Relaxed structures: W2MoSi6

Films of W2MoSi6 with (110) faces were cut to different thicknesses. Each has the bulk's composition, and bare surfaces. Indices refer to the conventional cell of the ordered crystal (Fmmm). On the tetragonal axes of the simpler crystal in which Mo and W aren't told apart, (110) is of the type {112}. The in-plane lattice was held at the bulk's, and all atoms relaxed.

The (110) surface of W2MoSi6 (Fmmm), 3.9 Å film, relaxed in PBE (VASP):
18
Lattice="13.6863 0 0 0 4.5479 0 0 0 16.2781" pbc="T T F"
Si 4.495 1.614 6.185
Si 9.191 1.614 6.185
Si 0 1.823 6.709
Mo 6.843 1.127 6.969
W 2.355 1.225 7.455
W 11.331 1.225 7.455
Si 4.633 4.445 7.753
Si 9.053 4.445 7.753
Si 6.843 3.378 7.984
Si 0 0.055 8.294
Si 2.21 3.536 8.525
Si 11.476 3.536 8.525
W 4.488 2.208 8.823
W 9.198 2.208 8.823
Mo 0 2.306 9.309
Si 6.843 1.61 9.569
Si 2.348 1.819 10.093
Si 11.338 1.819 10.093

The (110) surface of W2MoSi6 (Fmmm), 5.9 Å film, relaxed in PBE (VASP):
27
Lattice="13.6863 0 0 0 4.5479 0 0 0 18.2517" pbc="T T F"
Si 0 1.792 6.385
Si 4.555 1.823 6.412
Si 9.131 1.823 6.412
W 2.282 1.209 7.297
Mo 6.843 1.207 7.296
W 11.405 1.209 7.297
Si 0 4.53 7.85
Si 4.565 4.531 7.847
Si 9.121 4.531 7.847
Si 2.27 3.44 8.411
Si 6.843 3.446 8.417
Si 11.416 3.44 8.411
Mo 0 2.289 9.126
W 4.566 2.289 9.126
W 9.12 2.289 9.126
Si 2.27 1.137 9.841
Si 6.843 1.132 9.835
Si 11.416 1.137 9.841
Si 0 0.047 10.402
Si 4.565 0.047 10.405
Si 9.121 0.047 10.405
W 2.282 3.369 10.955
Mo 6.843 3.37 10.955
W 11.405 3.369 10.955
Si 4.555 2.755 11.84
Si 9.131 2.755 11.84
Si 0 2.786 11.866

The (110) surface of W2MoSi6 (Fmmm), 7.9 Å film, relaxed in PBE (VASP):
36
Lattice="13.6863 0 0 0 4.5479 0 0 0 20.2252" pbc="T T F"
Si 0 1.872 6.402
Si 4.554 1.883 6.412
Si 9.132 1.883 6.412
Mo 6.843 1.223 7.247
W 2.279 1.232 7.26
W 11.407 1.232 7.26
Si 0 0.012 7.849
Si 4.564 0.001 7.833
Si 9.122 0.001 7.833
Si 2.272 3.456 8.395
Si 6.843 3.453 8.395
Si 11.415 3.456 8.395
Mo 0 2.299 9.168
W 4.563 2.294 9.154
W 9.124 2.294 9.154
Si 2.277 1.162 9.79
Si 6.843 1.158 9.775
Si 11.409 1.162 9.79
Si 4.566 0.012 10.435
Si 9.12 0.012 10.435
Si 0 0.016 10.451
W 2.28 3.428 11.071
Mo 6.843 3.423 11.057
W 11.406 3.428 11.071
Si 0 2.268 11.831
Si 4.571 2.266 11.831
Si 9.115 2.266 11.831
Si 2.279 1.173 12.393
Si 6.843 1.162 12.377
Si 11.407 1.173 12.393
Mo 0 4.498 12.978
W 4.564 4.49 12.965
W 9.123 4.49 12.965
Si 2.289 3.839 13.813
Si 6.843 3.849 13.823
Si 11.397 3.839 13.813
